Trigonal Zr5Al2C3 from first principles

The starting structure is that of Ti5Al2C3 (R-3m), with Ti replaced by Zr.

PBEsol: plane-wave DFT, gave the structure
PET-MAD-S 1.6: machine-learned potential, relaxed for itself

Computing times, on virtual CPUs of a shared Intel Xeon (Granite Rapids) server
Method | k-points | One run
PBEsol | 11×11×2 | 1.7 min on 1 CPU
r2SCAN | 11×11×2 | 68 s on 1 CPU
PET-MAD-S 1.6 | n/a | under 1 s on 1 CPU
One run is the wall time to compute the 10-atom cell from scratch, at fixed geometry with those k-points, plus any analysis of its bands, orbitals and charges, which differs between methods.

The density of states is a broadened average over interpolated bands, and can be 20% or more from the value at the Fermi level itself. The formation energy's elemental references include diamond-cubic C. The k-mesh alone can make changes of about 3% in the density of states, so its trend here is hardly resolved.

Trigonal, R-3m (No. 166, hexagonal axes), with a = 3.301 Å, c = 51.416 Å
C 6c (0, 0, 0.1394), 3a (0, 0, 0)
Al 6c (0, 0, 0.4036)
Zr 3b (0, 0, 1/2), 6c (0, 0, 0.2168), 6c (0, 0, 0.3089)

At 0 K, PBEsol finds no imaginary vibration at the zone centre.

Property | PBEsol | PET-MAD-S 1.6
Formation energy (eV/atom) | −0.774 | −0.842
Volume per atom (Å³) | 16.18 | 16.57
Bulk modulus (GPa) | 143 | 128
Density of states at E_F (states/eV per atom) | 0.29 | n/a
Shear modulus (GPa) | 105 | 99
Highest phonon at Γ (cm⁻¹) | 602 | 610

It has no band gap in PBEsol, and the states at the Fermi level are mainly Zr d.